Crystal record: ZrTaAl2 (P4/mmm)

This crystal was built from TiTaSi2 (Pmm2; itself made from TiSi by substitution) by replacing Ti by Zr, then replacing Si by Al.

How was it computed?
VASP relaxed the cell in PBE, with PBE PAW potentials (Al, Zr_sv, Ta_pv), a 520 eV cutoff, Gaussian smearing of 0.1 eV. A copy was also relaxed with the machine-learned potential PET-OMAD-S.

Computing times, on virtual CPUs of a shared server
Method | k-points | One run
PBE (VASP) | 10×10×8 | 1.9 min on 1 CPU
PET-OMAD-S | n/a | under 1 s on 1 CPU
One run is the wall time to compute the 4-atom cell from scratch, at fixed geometry with those k-points, plus any analysis of its bands, orbitals and charges, which differs between methods.

The cell's proportions changed by 27% as it relaxed. The density of states is a broadened average over interpolated bands, and can be 20% or more from the value at the Fermi level itself. The Fermi velocity is from interpolated bands, which at times puts it 10 to 20% too low.

Where are the atoms?
data_ZrTaAl2
_symmetry_space_group_name_H-M 'P4/mmm'
_symmetry_Int_Tables_number 123
_cell_length_a 4.158
_cell_length_b 4.158
_cell_length_c 4.162
_cell_angle_alpha 90
_cell_angle_beta 90
_cell_angle_gamma 90
loop_
_atom_site_label
_atom_site_fract_x
_atom_site_fract_y
_atom_site_fract_z
Al1 0 0.5 0.5
Zr1 0.5 0.5 0
Ta1 0 0 0

What does the calculation predict?
Property | Method and value
Formation energy (eV/atom) | PBE gives −0.299, PET-OMAD-S gives −0.301
Volume per atom (Å³) | PBE gives 17.99, PET-OMAD-S gives 17.46
Bulk modulus (GPa) | PET-OMAD-S gives 132
Density of states at E_F (states/eV per atom) | PBE gives 0.59
Mean Fermi velocity (10⁵ m/s) | PBE gives 5.3

It has no band gap in PBE, and the states at the Fermi level are mainly Ta d and Zr d.

What is known of its stability?
At 0 K, PET-OMAD-S finds no imaginary vibration in a supercell of 32 atoms.